Relaxed structures: ZrPtS2Se2

In ZrPtS2Se2, every Zr atom was replaced by Ti, Sn or Hf. Each began in the structure of ZrPtS2Se2, and the atoms and the lattice relaxed within its symmetry.

HfPtS2Se2 (P2/m), unstable to distortion according to a learned potential, relaxed in PBE+D3(BJ) (GPAW) (doubtful):
{"group": "P2/m", "cell": {"a": 5.883, "b": 3.667, "c": 5.992, "beta": 95.45}, "sites": [["Hf", "1f", 0, 0.5, 0.5], ["Pt", "1a", 0, 0, 0], ["S", "2m", 0.2458, 0, 0.6947], ["Se", "2n", 0.2652, 0.5, 0.1648]]}

TiPtS2Se2 (P2/m), held on the lattice of ZrPtS2Se2, relaxed in PBE+D3(BJ) (GPAW):
{"group": "P2/m", "cell": {"a": 5.868, "b": 3.683, "c": 5.923, "beta": 96.31}, "sites": [["Pt", "1a", 0, 0, 0], ["S", "2m", 0.232, 0, 0.6867], ["Se", "2n", 0.2586, 0.5, 0.1791], ["Ti", "1f", 0, 0.5, 0.5]]}
